Crystal record: Rb2OsCl4Br2 (I4/mmm)

The starting structure is a calculated one from the Alexandria database (agm004565290).

VASP relaxed the cell in r2SCAN, with PBE PAW potentials (Cl, Br, Rb_sv, Os), a 450 eV cutoff, Gaussian smearing of 0.1 eV. A copy was also relaxed with PBEsol (GPAW) and the machine-learned potential SevenNet-l3i5.

Computing times, on virtual CPUs of a shared Intel Xeon server
Method | k-points | One run
r2SCAN (VASP) | 7×7×7 | not given
r2SCAN (GPAW) | 7×7×7 | 11 min on 8 CPUs
PBEsol (GPAW) | 7×7×7 | 4.5 min on 8 CPUs
mTASK (VASP) | 7×7×7 | not given
HSE06 (VASP) | 4×4×4 | not given
SevenNet-l3i5 | n/a | under 1 s on 1 CPU
One run is the wall time to compute the 9-atom cell from scratch, at fixed geometry with those k-points, plus any analysis of its bands, orbitals and charges, which differs between methods.

r2SCAN tends to overstate a metal's moments. The formation energy's elemental references include the Br2 molecule. Bulk Rb2OsCl4Br2 was computed with parallel spins. At its relaxed geometry under PBEsol, one antiparallel start ends about 45 meV per magnetic atom higher, and no other order was tried.

data_Rb2OsCl4Br2
_symmetry_space_group_name_H-M 'I4/mmm'
_symmetry_Int_Tables_number 139
_cell_length_a 7.179
_cell_length_b 7.179
_cell_length_c 10.165
_cell_angle_alpha 90
_cell_angle_beta 90
_cell_angle_gamma 90
loop_
_atom_site_label
_atom_site_fract_x
_atom_site_fract_y
_atom_site_fract_z
Cl1 0.2306 0.2306 0
Br1 0 0 0.2462
Rb1 0 0.5 0.25
Os1 0 0 0

At 0 K, PBEsol finds no imaginary vibration at the zone centre.

Property | Method and value
Formation energy (eV/atom) | r2SCAN gives −1.354, PBEsol gives −1.188, SevenNet-l3i5 gives −1.151
Spin moment per atom (μB) | r2SCAN gives 0.22, PBEsol gives 0.22
Volume per atom (Å³) | r2SCAN gives 29.10, PBEsol gives 27.80, SevenNet-l3i5 gives 31.65
Bulk modulus (GPa) | SevenNet-l3i5 gives 10

It has no band gap in r2SCAN, and the states at the Fermi level are mainly Os d.